Relaxed structures: Mg3Y3RhCuZn

One point defect at a time was put into Mg3Y3RhCuZn: Rh-on-Mg antisite; Y vacancy. The perfect cell has 27 atoms. Its lattice was held, and the atoms relaxed.

A neutral Rh-on-Mg antisite in Mg3Y3RhCuZn (P3), 27-atom cell, relaxed in r2SCAN:
27
Lattice="-7.5784 0 -3.9083 3.7892 6.5631 -3.9083 3.7892 -6.5631 -3.9083" pbc="T T T"
Rh 0.004 0.006 -9.768
Mg 2.881 -0.579 -9.697
Y -2.249 -5.083 -7.922
Y -3.013 4.602 -7.923
Y 0.622 -2.048 -7.816
Y 5.484 0.456 -7.804
Y 1.398 1.585 -7.79
Y -2.234 0.398 -7.743
Mg -4.697 -3.77 -5.871
Mg 2.858 -3.772 -5.871
Mg 5.648 -2.229 -5.888
Mg 2.903 -0.59 -5.93
Rh -4.546 -0.52 -5.869
Zn -3.806 2.196 -5.898
Zn 3.795 2.2 -5.887
Mg 1.839 4.33 -5.871
Zn -0.016 -4.336 -5.786
Mg -1.982 -2.22 -5.834
Rh 0.007 -0.014 -5.848
Mg -0.932 2.782 -5.846
Y -2.256 0.422 -3.987
Cu -3.851 -2.127 -3.928
Cu 3.771 -2.138 -3.89
Cu 0.01 4.355 -3.914
Y 0.787 -1.963 -3.809
Y 1.532 1.453 -3.824
Rh -0.169 0.039 -1.978

A neutral Rh-on-Mg antisite in Mg3Y3RhCuZn (P3), 27-atom cell, relaxed in PBEsol:
27
Lattice="-7.5144 0 -3.8622 3.7572 6.5077 -3.8622 3.7572 -6.5077 -3.8622" pbc="T T T"
Rh 0.005 0.002 -9.651
Mg 2.851 -0.56 -9.585
Y -2.237 -5.037 -7.83
Y -2.981 4.571 -7.832
Cu -3.77 -2.13 -7.706
Y 0.625 -2.028 -7.723
Y -2.212 0.382 -7.652
Y 5.436 0.446 -7.71
Y 1.38 1.576 -7.696
Mg 2.871 -0.573 -5.855
Mg 2.823 -3.752 -5.802
Mg -4.667 -3.75 -5.798
Mg -1.949 -2.2 -5.76
Mg 5.617 -2.209 -5.821
Rh -4.533 -0.497 -5.802
Rh 0.008 -0.015 -5.777
Zn -3.774 2.172 -5.833
Zn 3.763 2.183 -5.818
Mg -0.935 2.746 -5.781
Mg 1.837 4.297 -5.806
Zn -0.016 -4.299 -5.712
Cu -3.817 -2.113 -3.882
Y -2.239 0.411 -3.942
Cu 0.008 4.319 -3.869
Y 0.793 -1.938 -3.76
Y 1.511 1.448 -3.782
Rh -0.154 0.04 -1.956

A neutral Y vacancy in Mg3Y3RhCuZn (P3), 27-atom cell, relaxed in r2SCAN:
26
Lattice="-7.5784 0 -3.9083 3.7892 6.5631 -3.9083 3.7892 -6.5631 -3.9083" pbc="T T T"
Rh 0.004 0.144 -9.81
Mg -1.628 -2.199 -9.521
Mg 2.75 -0.703 -9.522
Y -2.085 0.568 -7.862
Y -3.102 4.456 -7.91
Y -2.337 -5.075 -7.829
Y 5.519 0.418 -7.787
Y 1.329 1.735 -7.823
Cu -0.099 4.373 -7.784
Mg -1.835 -2.191 -6.084
Mg -4.71 -3.72 -6.004
Mg 2.745 -0.603 -6.032
Zn 3.739 2.17 -5.959
Mg 2.787 -3.769 -5.921
Mg -4.653 -0.636 -5.938
Zn -3.763 2.128 -5.878
Mg 1.817 4.33 -5.862
Zn -0.055 -4.45 -5.759
Rh -0.095 0.167 -5.774
Mg -0.997 2.834 -5.651
Cu 3.79 -2.121 -4.065
Y 0.609 -2.032 -3.92
Y -2.176 0.338 -3.886
Y 1.464 1.59 -3.892
Cu 0.332 4.344 -3.733
Rh -0.011 -0.051 -1.988

A neutral Y vacancy in Mg3Y3RhCuZn (P3), 27-atom cell, relaxed in PBEsol:
26
Lattice="-7.5144 0 -3.8622 3.7572 6.5077 -3.8622 3.7572 -6.5077 -3.8622" pbc="T T T"
Rh 0.008 0.143 -9.685
Mg -1.561 -2.176 -9.372
Mg 2.713 -0.692 -9.388
Y -2.077 0.567 -7.772
Y -3.071 4.429 -7.816
Y -2.323 -5.026 -7.74
Y 5.48 0.397 -7.691
Y 1.294 1.731 -7.728
Cu -0.101 4.339 -7.692
Mg -1.797 -2.168 -6.024
Mg 2.692 -0.595 -5.985
Mg 2.746 -3.756 -5.859
Mg -4.682 -3.69 -5.941
Mg -4.623 -0.621 -5.873
Zn 3.71 2.151 -5.907
Zn -3.729 2.102 -5.806
Mg 1.817 4.293 -5.798
Zn -0.059 -4.423 -5.679
Rh -0.101 0.163 -5.714
Mg -1.001 2.812 -5.567
Cu 3.757 -2.1 -4.035
Y 0.609 -2.007 -3.881
Y 1.451 1.578 -3.85
Y -2.165 0.326 -3.842
Cu 0.364 4.299 -3.663
Rh -0.008 -0.046 -1.971
